Relaxed structures from a DFT study of interstitial O in GaN (P63mc)

They can include metastable forms, forms that only their symmetry keeps from distorting, and reference structures, such as a clean host or a free molecule. Many lattices were held, and may come from another functional.

A supercell with the defect (36 Ga, 36 N and 1 O atoms, charge +1, net moment 1 μB), relaxed in r2SCAN:
73
Lattice="9.567 0 0 4.7835 8.2853 0 0 0 10.3854" pbc="T T T"
Ga 4.784 4.603 0.003
O 9.061 1.551 1.47
N 6.324 1.845 1.935
N 3.236 1.858 1.948
N 11.2 4.636 1.947
N 12.733 7.316 1.936
N 4.802 4.614 1.956
N 7.982 4.594 1.956
N 6.375 7.377 1.956
N 9.557 7.359 1.957
N 9.985 2.083 2.309
Ga 7.718 0.774 2.635
Ga 4.773 0.913 2.596
Ga 3.212 3.696 2.6
Ga 6.381 3.681 2.598
Ga 4.784 6.447 2.598
Ga 7.962 6.438 2.595
Ga 11.15 6.439 2.596
Ga 1.811 0.836 2.714
Ga 9.602 3.912 2.714
N 4.793 0.919 4.547
N 7.987 0.929 4.526
N 6.385 3.69 4.546
N 4.794 6.447 4.546
N 7.975 6.446 4.548
N 11.164 6.454 4.547
N 1.642 0.904 4.629
N 3.196 3.687 4.553
N 9.577 3.733 4.629
Ga 3.227 1.86 5.225
Ga 6.371 1.859 5.183
Ga 9.592 1.856 5.172
Ga 4.79 4.607 5.195
Ga 7.955 4.622 5.222
Ga 11.197 4.627 5.225
Ga 6.386 7.341 5.222
Ga 9.567 7.365 5.197
Ga 12.768 7.35 5.183
N 9.559 1.837 7.143
N 6.355 1.85 7.119
N 4.784 4.603 7.149
N 12.752 7.341 7.119
N 9.56 7.361 7.149
N 3.2 1.852 7.161
N 7.957 4.611 7.162
N 11.177 4.608 7.161
N 6.377 7.348 7.162
Ga 1.616 0.907 7.742
Ga 7.926 0.894 7.696
Ga 9.566 3.708 7.741
Ga 4.781 0.914 7.789
Ga 3.198 3.688 7.804
Ga 6.371 3.682 7.792
Ga 4.779 6.439 7.792
Ga 7.971 6.444 7.809
Ga 11.154 6.446 7.789
N 7.885 0.87 9.631
N 1.595 0.914 9.714
N 4.76 0.91 9.739
N 6.374 3.674 9.748
N 9.562 3.686 9.714
N 4.775 6.444 9.748
N 11.141 6.429 9.739
N 3.188 3.682 9.756
N 7.959 6.436 9.761
Ga 9.504 1.804 9.994
Ga 3.18 1.843 10.377
Ga 6.352 1.832 10.356
Ga 7.969 4.59 10.379
Ga 11.159 4.594 10.377
Ga 12.735 7.347 10.356
Ga 6.365 7.368 10.379
Ga 9.556 7.358 10.382

A supercell with the defect (96 Ga, 96 N and 1 O atoms, charge +1, net moment 1 μB), relaxed in r2SCAN:
193
Lattice="12.756 0 0 6.378 11.047 0 0 0 15.5782" pbc="T T T"
O 12.246 1.545 1.489
N 9.489 1.839 1.936
N 6.377 1.853 1.942
N 9.563 7.362 1.949
N 15.955 7.357 1.942
N 17.498 10.059 1.936
N 3.268 1.856 1.955
N 4.801 4.613 1.954
N 7.985 4.604 1.953
N 11.17 4.599 1.96
N 14.402 4.663 1.955
N 6.386 7.375 1.953
N 12.754 7.36 1.956
N 7.974 10.135 1.96
N 11.157 10.126 1.956
N 14.337 10.118 1.952
N 13.194 2.093 2.293
Ga 10.883 0.76 2.635
Ga 4.83 0.917 2.602
Ga 7.917 0.911 2.596
Ga 3.217 3.698 2.607
Ga 6.388 3.689 2.594
Ga 9.568 3.677 2.602
Ga 4.795 6.449 2.594
Ga 7.972 6.443 2.595
Ga 11.15 6.46 2.598
Ga 14.371 6.485 2.603
Ga 6.374 9.209 2.602
Ga 9.575 9.187 2.598
Ga 12.745 9.199 2.595
Ga 15.909 9.162 2.596
Ga 1.831 0.837 2.709
Ga 12.801 3.928 2.71
N 7.981 0.921 4.55
N 11.175 0.928 4.522
N 6.387 3.684 4.549
N 7.978 6.447 4.55
N 4.789 6.45 4.549
N 12.758 9.207 4.55
N 15.95 9.213 4.55
N 1.646 0.905 4.623
N 4.801 0.922 4.557
N 3.197 3.687 4.562
N 9.578 3.686 4.554
N 12.768 3.734 4.624
N 11.164 6.45 4.553
N 14.36 6.458 4.557
N 6.387 9.213 4.554
N 9.573 9.205 4.553
Ga 6.39 1.847 5.201
Ga 3.23 1.857 5.235
Ga 9.566 1.853 5.202
Ga 12.782 1.856 5.175
Ga 4.798 4.611 5.195
Ga 7.975 4.608 5.193
Ga 11.15 4.624 5.229
Ga 14.385 4.63 5.235
Ga 6.384 7.365 5.193
Ga 9.57 7.366 5.198
Ga 12.76 7.37 5.199
Ga 15.956 7.372 5.201
Ga 7.985 10.106 5.229
Ga 11.168 10.127 5.199
Ga 14.35 10.126 5.194
Ga 17.549 10.12 5.202
N 9.572 1.841 7.147
N 12.759 1.842 7.133
N 4.79 4.606 7.148
N 7.974 4.605 7.145
N 6.38 7.364 7.145
N 14.349 10.125 7.144
N 17.542 10.13 7.147
N 3.2 1.847 7.175
N 6.382 1.844 7.15
N 11.159 4.608 7.169
N 14.362 4.609 7.175
N 9.568 7.365 7.15
N 12.757 7.365 7.151
N 15.949 7.366 7.15
N 7.976 10.121 7.169
N 11.162 10.127 7.151
Ga 1.597 0.922 7.789
Ga 4.793 0.917 7.799
Ga 7.972 0.918 7.784
Ga 11.168 0.924 7.787
Ga 3.202 3.689 7.805
Ga 6.381 3.685 7.791
Ga 9.563 3.685 7.791
Ga 12.759 3.683 7.789
Ga 4.788 6.445 7.791
Ga 7.974 6.445 7.791
Ga 11.162 6.451 7.799
Ga 14.353 6.453 7.799
Ga 6.379 9.2 7.791
Ga 9.573 9.202 7.799
Ga 12.756 9.205 7.791
Ga 15.942 9.207 7.784
N 1.593 0.922 9.747
N 4.785 0.917 9.749
N 7.966 0.917 9.735
N 11.16 0.92 9.743
N 6.378 3.683 9.745
N 9.562 3.686 9.739
N 12.756 3.681 9.747
N 4.784 6.444 9.745
N 7.973 6.444 9.745
N 11.16 6.448 9.749
N 14.349 6.448 9.749
N 6.379 9.2 9.739
N 9.569 9.204 9.75
N 12.753 9.204 9.744
N 15.938 9.202 9.735
N 3.194 3.686 9.753
Ga 3.194 1.843 10.377
Ga 6.377 1.843 10.382
Ga 9.553 1.845 10.36
Ga 12.755 1.841 10.381
Ga 4.787 4.605 10.389
Ga 7.97 4.605 10.385
Ga 11.156 4.606 10.374
Ga 14.354 4.607 10.377
Ga 6.378 7.362 10.385
Ga 9.565 7.364 10.389
Ga 12.754 7.366 10.388
Ga 15.945 7.363 10.382
Ga 7.972 10.121 10.374
Ga 11.162 10.125 10.387
Ga 14.347 10.125 10.377
Ga 17.536 10.113 10.36
N 3.191 1.843 12.333
N 6.367 1.841 12.337
N 9.535 1.847 12.309
N 4.781 4.601 12.344
N 7.967 4.602 12.341
N 11.149 4.605 12.331
N 14.353 4.604 12.333
N 6.374 7.361 12.341
N 9.561 7.361 12.345
N 12.749 7.36 12.343
N 15.94 7.355 12.337
N 7.968 10.115 12.331
N 11.154 10.123 12.343
N 14.341 10.121 12.333
N 17.528 10.095 12.309
N 12.743 1.834 12.355
Ga 1.615 0.903 12.937
Ga 11.104 0.887 12.887
Ga 12.751 3.708 12.936
Ga 4.78 0.917 12.975
Ga 7.954 0.914 12.967
Ga 3.188 3.682 12.978
Ga 6.374 3.681 12.978
Ga 9.559 3.68 12.97
Ga 4.78 6.442 12.978
Ga 7.967 6.441 12.98
Ga 11.154 6.443 12.98
Ga 14.345 6.443 12.975
Ga 6.371 9.2 12.97
Ga 9.563 9.2 12.98
Ga 12.748 9.201 12.978
Ga 15.93 9.193 12.967
N 11.075 0.871 14.829
N 1.599 0.916 14.915
N 4.772 0.917 14.932
N 7.948 0.911 14.923
N 3.187 3.682 14.94
N 6.377 3.682 14.935
N 9.567 3.675 14.934
N 12.754 3.689 14.915
N 4.782 6.444 14.935
N 7.969 6.442 14.937
N 11.157 6.434 14.94
N 14.342 6.436 14.932
N 6.372 9.21 14.934
N 9.556 9.207 14.94
N 12.743 9.199 14.936
N 15.924 9.19 14.923
Ga 12.693 1.805 15.195
Ga 9.536 1.833 15.547
Ga 17.516 10.104 15.547
Ga 3.191 1.846 15.575
Ga 6.366 1.841 15.564
Ga 4.787 4.605 15.575
Ga 7.971 4.602 15.574
Ga 11.158 4.594 15.575
Ga 14.356 4.603 15.575
Ga 6.376 7.364 15.574
Ga 9.562 7.362 15.569
Ga 12.751 7.36 15.573
Ga 15.938 7.355 15.564
Ga 7.963 10.128 15.575
Ga 11.154 10.125 15.573
Ga 14.337 10.119 15.567

A supercell with the defect (36 Ga, 36 N and 1 O atoms, charge +1, net moment 1 μB), relaxed in HSE06 with r2SCAN's correction to the forces for the k-mesh:
73
Lattice="9.5511 0 0 4.7755 8.2715 0 0 0 10.3603" pbc="T T T"
Ga 4.778 4.597 -0.001
O 9.051 1.551 1.466
N 6.313 1.838 1.93
N 3.227 1.851 1.942
N 4.792 4.603 1.949
N 11.177 4.625 1.941
N 12.709 7.304 1.93
N 7.968 4.584 1.951
N 9.539 7.344 1.95
N 6.363 7.364 1.951
N 9.96 2.073 2.295
Ga 7.699 0.768 2.628
Ga 4.762 0.911 2.585
Ga 3.204 3.687 2.59
Ga 6.368 3.673 2.588
Ga 4.774 6.434 2.588
Ga 7.948 6.426 2.585
Ga 11.13 6.425 2.585
Ga 1.805 0.833 2.706
Ga 9.585 3.903 2.706
N 4.788 0.919 4.533
N 7.975 0.929 4.512
N 3.194 3.683 4.54
N 6.378 3.686 4.533
N 4.788 6.439 4.533
N 7.964 6.437 4.534
N 11.149 6.445 4.533
N 1.642 0.905 4.615
N 9.564 3.727 4.615
Ga 3.223 1.859 5.208
Ga 6.362 1.858 5.168
Ga 9.577 1.854 5.158
Ga 4.784 4.601 5.179
Ga 7.945 4.616 5.205
Ga 11.18 4.621 5.208
Ga 6.378 7.331 5.205
Ga 12.749 7.339 5.168
Ga 9.554 7.355 5.181
N 3.193 1.846 7.141
N 6.342 1.844 7.1
N 9.54 1.831 7.126
N 4.774 4.593 7.13
N 7.942 4.6 7.141
N 11.155 4.597 7.141
N 6.364 7.333 7.141
N 9.542 7.346 7.129
N 12.728 7.326 7.1
Ga 1.612 0.903 7.718
Ga 7.909 0.889 7.675
Ga 9.548 3.701 7.717
Ga 4.77 0.91 7.767
Ga 3.19 3.679 7.781
Ga 6.358 3.673 7.769
Ga 4.769 6.426 7.769
Ga 7.956 6.43 7.785
Ga 11.133 6.432 7.767
N 7.877 0.872 9.606
N 1.594 0.915 9.688
N 4.756 0.911 9.714
N 3.186 3.678 9.731
N 6.366 3.671 9.723
N 9.549 3.681 9.688
N 4.77 6.436 9.722
N 7.949 6.428 9.735
N 11.126 6.421 9.714
Ga 9.491 1.805 9.959
Ga 3.177 1.842 10.348
Ga 6.345 1.831 10.327
Ga 11.143 4.589 10.348
Ga 12.717 7.338 10.327
Ga 7.959 4.585 10.351
Ga 9.543 7.348 10.353
Ga 6.357 7.358 10.351

A supercell with the defect (36 Ga, 36 N and 1 O atoms, charge +1, net moment 1 μB), relaxed in PBEsol with r2SCAN's correction to the forces for the k-mesh:
73
Lattice="9.5416 0 0 4.7708 8.2633 0 0 0 10.3637" pbc="T T T"
Ga 4.774 4.593 0.001
O 9.03 1.542 1.458
N 6.303 1.838 1.928
N 3.225 1.852 1.94
N 4.787 4.599 1.949
N 7.959 4.579 1.949
N 11.169 4.62 1.939
N 9.529 7.336 1.949
N 12.696 7.292 1.929
N 6.355 7.355 1.949
N 9.945 2.068 2.302
Ga 7.688 0.765 2.634
Ga 4.755 0.907 2.589
Ga 3.202 3.684 2.592
Ga 6.362 3.67 2.59
Ga 4.77 6.428 2.591
Ga 7.939 6.419 2.587
Ga 11.115 6.418 2.59
Ga 1.794 0.837 2.703
Ga 9.574 3.888 2.704
N 4.784 0.919 4.534
N 7.966 0.928 4.517
N 3.192 3.68 4.539
N 6.372 3.683 4.534
N 4.785 6.433 4.534
N 7.958 6.432 4.535
N 11.138 6.44 4.534
N 1.643 0.904 4.618
N 9.556 3.727 4.619
Ga 3.222 1.859 5.211
Ga 6.356 1.857 5.171
Ga 9.569 1.853 5.152
Ga 4.781 4.598 5.182
Ga 7.938 4.613 5.208
Ga 11.171 4.618 5.211
Ga 6.372 7.324 5.208
Ga 9.545 7.348 5.185
Ga 12.737 7.332 5.171
N 3.19 1.845 7.143
N 6.335 1.843 7.103
N 9.531 1.829 7.122
N 4.769 4.589 7.131
N 7.933 4.596 7.143
N 11.145 4.593 7.143
N 6.358 7.325 7.143
N 9.532 7.339 7.131
N 12.716 7.317 7.103
Ga 1.61 0.903 7.72
Ga 7.903 0.89 7.675
Ga 9.538 3.696 7.72
Ga 4.765 0.909 7.772
Ga 3.187 3.676 7.786
Ga 6.352 3.67 7.774
Ga 4.764 6.419 7.774
Ga 7.948 6.424 7.79
Ga 11.122 6.426 7.772
N 7.867 0.87 9.607
N 1.596 0.913 9.689
N 4.752 0.91 9.717
N 3.184 3.675 9.733
N 6.361 3.668 9.725
N 9.54 3.681 9.689
N 4.766 6.43 9.725
N 7.942 6.422 9.737
N 11.115 6.415 9.717
Ga 9.484 1.804 9.963
Ga 6.34 1.83 10.333
Ga 12.706 7.331 10.333
Ga 3.174 1.841 10.353
Ga 7.951 4.58 10.356
Ga 11.132 4.584 10.353
Ga 9.534 7.342 10.358
Ga 6.352 7.351 10.356
